Relaxed structures: LaFeSi

Films of LaFeSi were cut with (100) or (101) faces. Each has the bulk's composition, and bare surfaces. Indices refer to the conventional cell of the ordered crystal (P4/nmm). The in-plane lattice was held at the bulk's, and all atoms relaxed.

The (101) surface of LaFeSi (P4/nmm), 10.5 Å film, relaxed in PBEsol (doubtful):
18
Lattice="8.1055 0 0 0 4.0458 0 0 0 22.8631" pbc="T T F"
Si 5.547 2.023 6.604
Fe 6.288 0 7.416
La 3.627 0 7.646
La 8.06 2.023 7.838
Fe 5.362 2.023 9.003
Si 6.203 0 9.667
Si 3.28 2.023 9.965
Fe 4.13 0 10.627
La 1.149 0 10.894
La 5.969 2.023 11.97
Fe 2.989 2.023 12.236
Si 3.839 0 12.898
Si 0.915 2.023 13.196
Fe 1.757 0 13.86
La 7.164 0 15.026
La 3.492 2.023 15.217
Fe 0.831 2.023 15.447
Si 1.571 0 16.259
